Relaxed structures: SnGe3Se2Te2

Shear strain was applied to SnGe3Se2Te2 between [010] and [001]. The strain is the decrease of the right angle between them, in hundredths of a radian. Indices refer to the conventional cell of the ordered crystal (Pm). Only the atoms relaxed in the strained cells.

SnGe3Se2Te2 (Pm), relaxed in rev-vdW-DF2 (VASP):
{"group": "Pm", "cell": {"a": 4.288, "b": 4.147, "c": 12.079, "beta": 95.78}, "sites": [["Ge", "1a", 0.771, 0, 0.3746], ["Ge", "1b", 0.1365, 0.5, 0.1494], ["Ge", "1b", 0.3456, 0.5, 0.6322], ["Se", "1b", 0.1718, 0.5, 0.3654], ["Se", "1b", 0.3708, 0.5, 0.8466], ["Sn", "1a", 0.8267, 0, 0.888], ["Te", "1a", 0.5732, 0, 0.1266], ["Te", "1a", 0.8045, 0, 0.6172]]}

SnGe3Se2Te2 (Pm), +2.25% shear strain between [010] and [001], relaxed in rev-vdW-DF2 (VASP):
8
Lattice="-0.0059 -0.5172 4.25 4.1525 0.0469 0.0001 0.135 12.0478 0.0195" pbc="T T T"
Ge 2.127 1.751 0.551
Se 2.111 4.34 0.726
Ge 2.172 7.472 1.463
Se 2.15 10.041 1.635
Te 0.054 1.23 2.4
Ge 4.191 4.137 3.267
Te 0.081 7.042 3.425
Sn 4.24 10.296 3.612

SnGe3Se2Te2 (Pm), +4.5% shear strain between [010] and [001], relaxed in rev-vdW-DF2 (VASP):
8
Lattice="-0.0117 -0.5172 4.25 4.1525 0.0938 0.0002 0.2699 12.0478 0.0195" pbc="T T T"
Ge 2.189 1.771 0.565
Se 2.151 4.359 0.714
Ge 2.265 7.516 1.431
Se 2.211 10.082 1.631
Te 0.128 1.254 2.412
Ge 4.221 4.154 3.258
Te 0.17 7.073 3.412
Sn 4.309 10.289 3.656

SnGe3Se2Te2 (Pm), +6.75% shear strain between [010] and [001], relaxed in rev-vdW-DF2 (VASP):
8
Lattice="-0.0176 -0.5172 4.25 4.1525 0.1407 0.0002 0.4049 12.0478 0.0195" pbc="T T T"
Ge 2.236 1.797 0.572
Se 2.179 4.384 0.705
Ge 2.37 7.548 1.413
Se 2.283 10.107 1.626
Te 0.183 1.263 2.42
Ge 4.244 4.188 3.247
Te 0.265 7.086 3.399
Sn 4.397 10.312 3.697
